Relaxed structures: AlB5N5P

Shear strain was applied to AlB5N5P between [100] and [010]. The strain is the decrease of the right angle between them, in hundredths of a radian. Indices refer to the conventional cell of the ordered crystal (Cm). Only the atoms relaxed in the strained cells.

AlB5N5P (Cm), +0.75% shear strain between [100] and [010], relaxed in PBE+D3(BJ) (VASP):
12
Lattice="-0.0094 -2.5063 0 6.5776 1.2778 -0.0016 0.8769 1.2564 8.6771" pbc="T T T"
N 3.322 0.033 0.143
B 2.701 -1.218 0.48
P 0.91 -1.219 1.214
N 2.67 -1.263 4.424
N 4.865 -0.002 4.436
B 4.14 1.251 4.428
N 0.483 -0.018 4.506
B 1.942 -0.01 4.453
B 6.32 0.006 4.486
Al 1.362 -1.238 7.638
N 6.086 0.033 7.762
B 5.478 1.288 8.084

AlB5N5P (Cm), +1.5% shear strain between [100] and [010], relaxed in PBE+D3(BJ) (VASP):
12
Lattice="-0.0188 -2.5063 0 6.5823 1.3024 -0.0016 0.8816 1.2597 8.6771" pbc="T T T"
N 3.325 0.062 0.139
B 2.699 -1.187 0.476
P 0.909 -1.188 1.213
N 2.663 -1.268 4.428
N 4.862 0.001 4.439
B 4.142 1.253 4.431
N 0.481 -0.032 4.509
B 1.939 -0.016 4.456
B 6.317 0.016 4.488
Al 1.36 -1.227 7.636
N 6.088 0.063 7.758
B 5.485 1.319 8.08

AlB5N5P (Cm), +2.25% shear strain between [100] and [010], relaxed in PBE+D3(BJ) (VASP) (doubtful):
12
Lattice="-0.0282 -2.5063 0 6.587 1.3271 -0.0016 0.8863 1.263 8.6771" pbc="T T T"
N 3.319 0.101 0.148
B 2.688 -1.146 0.485
P 0.895 -1.148 1.214
N 2.666 -1.284 4.421
N 4.87 -0.007 4.433
B 4.154 1.245 4.425
N 0.489 -0.055 4.506
B 1.947 -0.032 4.451
B 6.325 0.017 4.484
Al 1.347 -1.206 7.637
N 6.08 0.102 7.763
B 5.482 1.36 8.087
